MgZn2HgTe4 (I-4)

This crystal was derived from MgCd2HgTe4 (I-4; itself made from MgCdTe2 by substitution) by replacing Cd by Zn.

The geometry is from PBEsol (VASP, 450 eV cutoff) under symmetry constraints. Values from the hybrid HSE06 (VASP) and the machine-learned potential MACE-MPA-0+D3(BJ) follow a separate relaxation.

Computing times, on virtual CPUs of a shared AMD EPYC server
Method | k-points | One run
PBEsol (VASP) | 6×6×6 | 3.2 min on 1 CPU
SCAN+rVV10 (VASP) | 6×6×6 | 5.3 min on 16 CPUs
HSE06 (VASP) | 3×3×3 | 3.7 min on 16 CPUs
MACE-MPA-0+D3(BJ) | n/a | under 1 s on 1 CPU
One run is the wall time to compute the 8-atom cell from scratch, at fixed geometry with those k-points, plus any analysis of its bands, orbitals and charges, which differs between methods. Semilocal runs correct the energies, forces and stresses of HSE06 (VASP) for a coarse k-mesh, and a single run's time leaves them out.

Spin-orbit coupling is left out of the properties listed below, though the crystal holds Hg and Te. The HSE06 k-mesh is coarse, which can put its gap about 0.05 eV off.

Property | PBEsol | HSE06 | MACE-MPA-0+D3(BJ)
Band gap (eV) | 0.85 | 1.70 | n/a
Formation energy (eV/atom) | −0.432 | −0.626 | −0.403
Volume per atom (Å³) | 30.80 | 31.61 | 31.33
Bulk modulus (GPa) | 44 | n/a | 46
Harmonic-mean electron mass (m_e) | 0.076 | 0.115 | n/a
Harmonic-mean hole mass (m_e) | 0.18 | 0.24 | n/a

In PBEsol the gap is direct; the valence edge is mainly Te p; the conduction edge is mainly Te s, Hg s and Zn s.

At 0 K, PBEsol finds no imaginary vibration at the zone centre.

data_MgZn2HgTe4
_symmetry_space_group_name_H-M 'I-4'
_symmetry_Int_Tables_number 82
_cell_length_a 6.295
_cell_length_b 6.295
_cell_length_c 12.434
_cell_angle_alpha 90
_cell_angle_beta 90
_cell_angle_gamma 90
loop_
_atom_site_label
_atom_site_fract_x
_atom_site_fract_y
_atom_site_fract_z
Mg1 0 0 0
Zn1 0.5 0 0.25
Zn2 0 0 0.5
Te1 0.2526 0.2269 0.3763
Hg1 0 0.5 0.25

Mg has 4 Te at 2.78 Å; Zn has 4 Te at 2.63 Å; Hg has 4 Te at 2.82 Å.